K2PbI4 (C2/m)

K2PbI4 was modelled from Rb2PbI4 (C2/m) by replacing Rb by K.

How was it computed?
The geometry is from HSE06 (our DFT code, 420 eV cutoff) under symmetry constraints. Single-point runs followed with r2SCAN+SOC (our DFT code). Values from r2SCAN (our DFT code) and the machine-learned potential MACE-MPA-0 follow a separate relaxation.

Computing times, on virtual CPUs of a shared AMD EPYC server
Method | k-points | One run
HSE06 (our DFT code) | 4×4×4 | 85 s on 2 CPUs
r2SCAN (our DFT code) | 6×6×6 | 2.2 min on 1 CPU
r2SCAN+SOC (our DFT code) | 6×6×6 | 95 s on 4 CPUs
MN12-SX (VASP) | 3×3×3 | not given
MACE-MPA-0 | n/a | under 1 s on 1 CPU
One run is the wall time to compute the 7-atom cell from scratch, at fixed geometry with those k-points, plus any analysis of its bands, orbitals and charges, which differs between methods. Semilocal runs correct the energies, forces and stresses of HSE06 (our DFT code) for a coarse k-mesh, and a single run's time leaves them out.

The formation energy's elemental references include the I2 molecule. The HSE06 k-mesh is coarse, which can put its gap about 0.05 eV off.

What does the calculation predict?
Property | Method and value
Band gap (eV) | HSE06 gives 3.23, r2SCAN gives 2.93, r2SCAN+SOC gives 2.21
Formation energy (eV/atom) | HSE06 gives −1.296, r2SCAN gives −1.421, MACE-MPA-0 gives −1.260
Volume per atom (Å³) | HSE06 gives 45.29, r2SCAN gives 44.31, MACE-MPA-0 gives 46.11
Bulk modulus (GPa) | MACE-MPA-0 gives 12
Harmonic-mean electron mass (m_e) | r2SCAN gives 0.551, r2SCAN+SOC gives 0.656
Shear modulus (GPa) | MACE-MPA-0 gives 6

In HSE06 the gap is indirect. OFR2 in the program VASP has no result, as it failed a test of convergence.

What is known of its stability?
At 0 K, HSE06 finds no imaginary vibration at the zone centre.

Where are the atoms?
data_K2PbI4
_symmetry_space_group_name_H-M 'C2/m'
_symmetry_Int_Tables_number 12
_cell_length_a 15.922
_cell_length_b 4.668
_cell_length_c 9.994
_cell_angle_alpha 90
_cell_angle_beta 121.39
_cell_angle_gamma 90
loop_
_atom_site_label
_atom_site_fract_x
_atom_site_fract_y
_atom_site_fract_z
K1 0.3616 0 0.3123
I1 0.0526 0 0.3563
I2 0.6629 0 0.0776
Pb1 0 0 0

Pb has 6 I at 3.21 to 3.27 Å.